FeTeO4 (Cmmm)

This crystal was derived from MnSeO4 (Cmcm) by replacing Mn by Fe, then replacing Se by Te.

We optimised the atoms and lattice with plane-wave PBEsol in our DFT code, keeping the symmetry. We then ran r2SCAN (our DFT code) and LDA (VASP) on the result. For comparison we relaxed it with the machine-learned potential PET-OMat-S.

Computing times, on virtual CPUs of a shared Intel Xeon (Granite Rapids) server
Method | k-points | One run
PBEsol (our DFT code) | 7×7×6 | 2.7 min on 2 CPUs
r2SCAN (our DFT code) | 7×7×6 | 2.6 min on 2 CPUs
HSE06 (our DFT code) | 4×4×3 | 4.5 min on 2 CPUs
PET-OMat-S | n/a | under 1 s on 1 CPU
One run is the wall time to compute the 12-atom cell from scratch, at fixed geometry with those k-points, plus any analysis of its bands, orbitals and charges, which differs between methods.

The density of states is a broadened average over interpolated bands, and can be 20% or more from the value at the Fermi level itself. The orbitals' densities at the program's own Fermi level add up to more than the PBEsol density of states. Two such values in three are over 10% too low, and some by half. Bulk FeTeO4 was computed with parallel spins. At its relaxed geometry under PBEsol, the lower of two antiparallel starts ends about 55 meV per magnetic atom lower, so the moment, gap and stability given are not the ground state's.

The crystal is orthorhombic, Cmmm (No. 65), with a = 6.496 Å, b = 6.683 Å, c = 3.166 Å. Its sites are O 4i (0, 0.302, 0), 4h (0.197, 0, 1/2); Fe 2a (0, 0, 0); Te 2c (0, 1/2, 1/2).

Property | Method and value
Formation energy (eV/atom) | PBEsol gives −1.036
Spin moment per atom (μB) | PBEsol gives 0.70, r2SCAN gives 0.72, LDA gives 0.69
Volume per atom (Å³) | PBEsol gives 11.45, PET-OMat-S gives 12.02
Bulk modulus (GPa) | PBEsol gives 169
Density of states within 0.4 eV of E_F (states/eV per atom) | PBEsol gives 0.40, r2SCAN gives 0.28, LDA gives 0.52
Shear modulus (GPa) | PBEsol gives 74

It has no band gap in PBEsol, and the states at the Fermi level are mainly Fe d and O p.

At 0 K, PBEsol finds it unstable in this magnetic order.